Computed properties of Li6MoO6 (R-3)

Li6MoO6 was built from Li6WO6 (R-3) by replacing W by Mo.

Method
PBE: plane-wave DFT (VASP), gave the structure
HSE06@PBE: hybrid DFT (GPAW), at the PBE geometry
PET-MAD-S 1.6: machine-learned potential, relaxed for itself
r2SCAN: meta-GGA DFT (VASP), relaxed for itself

Computing times, on virtual CPUs of a shared server
Method | k-points | One run
PBE (VASP) | 5×5×5 | not given
r2SCAN (VASP) | 5×5×5 | not given
HSE06@PBE (GPAW) | 3×3×3 | 1.8 min on 2 CPUs
PET-MAD-S 1.6 | n/a | under 1 s on 1 CPU
One run is the wall time to compute the 13-atom cell from scratch, at fixed geometry with those k-points, plus any analysis of its bands, orbitals and charges, which differs between methods.

The HSE06@PBE k-mesh misses a band edge, which was reached by a step of 0.10 eV along the PBE bands.

Structure
The crystal is trigonal (R-3). Its primitive cell in fractional coordinates:
a, b, c = 5.621, 5.621, 5.621 Å; α, β, γ = 61.29°, 61.29°, 61.29°
Li 0.9152 0.28 0.4933
Li 0.5067 0.0848 0.72
Li 0.72 0.5067 0.0848
Li 0.28 0.4933 0.9152
Li 0.4933 0.9152 0.28
Li 0.0848 0.72 0.5067
O 0.7968 0.0981 0.3503
O 0.6497 0.2032 0.9019
O 0.9019 0.6497 0.2032
O 0.0981 0.3503 0.7968
O 0.3503 0.7968 0.0981
O 0.2032 0.9019 0.6497
Mo 0 0 0

Li has 4 O at 1.92 to 2.04 Å; Mo has 6 O at 1.94 Å.

Stability
At 0 K, PBE finds no imaginary vibration at the zone centre.

Properties
Band gap (eV): PBE gives 2.55, HSE06@PBE gives 4.30, r2SCAN gives 2.94
Formation energy (eV/atom): PBE gives −2.039, r2SCAN gives −2.190
Volume per atom (Å³): PBE gives 9.94, PET-MAD-S 1.6 gives 9.68, r2SCAN gives 9.70
Mean static permittivity: PBE gives 16.7
Bulk modulus (GPa): PBE gives 90, PET-MAD-S 1.6 gives 94
Mean electronic permittivity: PBE gives 4.06

In PBE the gap is direct; the valence edge is mainly O p; the conduction edge is mainly Mo d.